Relaxed structures: Hf2Nb3TiC6

Films of Hf2Nb3TiC6 were cut with (100) or (110) faces. Each has the bulk's composition, and bare surfaces. Indices refer to the conventional cell of the ordered crystal (C2/m). The in-plane lattice was held at the bulk's, and all atoms relaxed.

Hf2Nb3TiC6 (C2/m), relaxed in PBEsol:
{"group": "C2/m", "cell": {"a": 10.517, "b": 3.162, "c": 8.963, "beta": 115.38}, "sites": [["C", "4i", 0.0051, 0, 0.2548], ["C", "4i", 0.1635, 0.5, 0.5787], ["C", "4i", 0.1638, 0.5, 0.0844], ["Hf", "4i", 0.1648, 0.5, 0.8295], ["Nb", "2a", 0, 0, 0], ["Nb", "4i", 0.1684, 0.5, 0.3372], ["Ti", "2c", 0, 0, 0.5]]}

The (100) surface of Hf2Nb3TiC6 (C2/m), 9.5 Å film, relaxed in r2SCAN:
24
Lattice="9.0289 0 0 0 3.1848 0 0 0 20.9514" pbc="T T F"
C 2.304 0 6.549
C 6.713 0 6.6
Hf 8.992 0 6.568
Nb 4.621 0 6.66
Nb 2.288 1.592 7.944
C 4.574 1.592 8.037
C 9.008 1.592 8.024
Ti 6.786 1.592 8.089
C 2.243 0 9.648
Nb 0.005 0 9.671
Hf 4.551 0 9.712
C 6.824 0 9.692
Hf 2.261 1.592 11.239
C 4.569 1.592 11.303
Nb 6.807 1.592 11.28
C 9.016 1.592 11.259
Ti 0.026 0 12.862
C 2.238 0 12.915
C 6.833 0 12.928
Nb 4.524 0 13.007
Nb 2.19 1.592 14.291
C 0.099 1.592 14.352
C 4.507 1.592 14.402
Hf 6.849 1.592 14.384

The (100) surface of Hf2Nb3TiC6 (C2/m), 9.5 Å film, relaxed in PBEsol:
24
Lattice="8.9635 0 0 0 3.1622 0 0 0 20.9514" pbc="T T F"
C 2.303 0 6.558
C 6.667 0 6.618
Hf 8.932 0 6.586
Nb 4.56 0 6.688
Nb 2.266 1.581 7.998
C 4.535 1.581 8.065
Ti 6.735 1.581 8.113
C 8.944 1.581 8.052
C 2.229 0 9.638
Nb 0 0 9.668
Hf 4.519 0 9.711
C 6.775 0 9.687
Hf 2.243 1.581 11.24
C 4.534 1.581 11.313
Nb 6.762 1.581 11.283
C 8.951 1.581 11.265
Ti 0.027 0 12.838
C 2.227 0 12.886
C 6.782 0 12.9
Nb 4.496 0 12.953
C 0.095 1.581 14.333
Nb 2.202 1.581 14.263
C 4.459 1.581 14.393
Hf 6.793 1.581 14.365

The (110) surface of Hf2Nb3TiC6 (C2/m), 9.0 Å film, relaxed in r2SCAN:
36
Lattice="5.5309 -0.0004 0 -1.8253 8.2339 0 0 0 21.0201" pbc="T T F"
C -1.09 7.835 6.483
Hf 1.734 1.725 6.559
C 2.654 3.819 6.58
Nb 3.555 5.808 6.699
C 0.028 2.474 7.492
C 1.929 6.538 7.525
Nb 4.697 0.387 7.626
Ti 1.017 4.498 7.675
C 2.786 1.249 8.391
Nb 3.761 3.272 8.391
C -0.903 5.33 8.424
Hf 0.071 7.385 8.417
C 5.51 0 9.477
C 1.832 4.151 9.509
Hf 0.968 2.083 9.557
Nb 2.782 6.134 9.596
Nb 3.697 0.826 10.51
C 4.601 2.919 10.502
Ti 0.019 4.943 10.51
C 0.967 6.966 10.518
Nb 2.787 3.751 11.424
C 1.883 1.651 11.543
C 3.736 5.734 11.511
Hf -0.931 7.802 11.463
C 4.607 0.402 12.629
Hf -0.034 2.5 12.603
C 0.94 4.555 12.596
Nb 1.807 6.613 12.629
Ti -0.979 5.387 13.345
Nb 2.697 1.264 13.394
C 3.639 3.347 13.495
C 0.009 7.412 13.528
Nb 2.013 4.077 14.321
C 2.914 6.066 14.44
C 1.127 2.051 14.538
Hf -1.697 8.16 14.461

The (110) surface of Hf2Nb3TiC6 (C2/m), 9.0 Å film, relaxed in PBEsol:
36
Lattice="5.4912 0 0 -1.8117 8.1735 0 0 0 21.0201" pbc="T T F"
C -1.072 7.772 6.509
Hf 1.734 1.707 6.581
C 2.637 3.792 6.608
Nb 3.543 5.76 6.72
C 0.024 2.459 7.501
C 1.913 6.493 7.536
Nb 4.657 0.389 7.639
Ti 1.001 4.468 7.691
C 2.769 1.24 8.419
Nb 3.721 3.254 8.428
Hf 0.069 7.333 8.441
C -0.895 5.29 8.454
C 1.822 4.121 9.515
C 3.657 8.172 9.486
Hf 0.955 2.066 9.558
Nb 2.77 6.095 9.591
Nb 3.67 0.82 10.51
C 4.567 2.9 10.501
Ti 0.019 4.906 10.51
C 0.962 6.913 10.519
Nb 2.759 3.718 11.429
C 1.872 1.641 11.534
C 3.707 5.692 11.505
Hf -0.917 7.747 11.463
C 4.572 0.399 12.601
Hf -0.031 2.48 12.579
C 0.932 4.523 12.566
Nb 1.807 6.559 12.592
Ti -0.963 5.345 13.329
Nb 2.684 1.25 13.381
C 3.616 3.32 13.484
C 0.013 7.354 13.519
Nb 1.986 4.053 14.3
C 2.892 6.021 14.413
Hf -1.697 8.106 14.439
C 1.11 2.041 14.511
